Hexagonal TiNbSiC from first principles

TiNbSiC was built from TiNbGaC (P-6m2) by replacing Ga by Si.

r2SCAN: meta-GGA DFT (our DFT code), gave the structure
HSE06: hybrid DFT (our DFT code), relaxed for itself
PBEsol: plane-wave DFT (our DFT code), relaxed for itself

Computing times, on virtual CPUs of a shared AMD EPYC server
Method | k-points | One run
r2SCAN (our DFT code) | 14×14×3 | 49 s on 1 CPU
PBEsol (our DFT code) | 14×14×3 | 24 s on 1 CPU
MS2 (GPAW) | 14×14×3 | not given
HSE06 (our DFT code) | 11×11×3 | 59 s on 4 CPUs
One run is the wall time to compute the 8-atom cell from scratch, at fixed geometry with those k-points, plus any analysis of its bands, orbitals and charges, which differs between methods.

The formation energy's elemental references include diamond-cubic C. The resistivity is only the part that phonons cause in a perfect, ordered crystal, by the Boltzmann equation with harmonic phonons and no thermal expansion. In tests, half of 74 compounds measured 1.1 to 2 times r2SCAN's value, or 1.2 to 2.1 times PBEsol's, in part from their defects. A quarter measured more, carbides often several times as much, and a few about a third less than was computed. The mean over directions is the inverse of the mean conductivity, and is near a polycrystal's value. HSE06 tends to make a metal's bands too wide and its moments too large, so a GGA is often nearer to measurement.

Hexagonal, P-6m2 (No. 187), with a = 3.105 Å, c = 12.789 Å
C 2h (1/3, 2/3, 0.2557)
Ti 2i (2/3, 1/3, 0.3453)
Si 1e (2/3, 1/3, 0), 1b (0, 0, 1/2)
Nb 2g (0, 0, 0.1557)

Formation energy (eV/atom): r2SCAN gives −0.765, HSE06 gives −0.799, PBEsol gives −0.776
Volume per atom (Å³): r2SCAN gives 13.34, HSE06 gives 13.12, PBEsol gives 13.08
Resistivity from phonons at 300 K (mean over directions), in μΩ cm: r2SCAN gives 35.4, PBEsol gives 26.3
Bulk modulus (GPa): PBEsol gives 199

It has no band gap in r2SCAN, and the states at the Fermi level are mainly Ti d and Nb d. It has none in HSE06 either.

At 0 K, r2SCAN finds no imaginary vibration in a supercell of 400 atoms.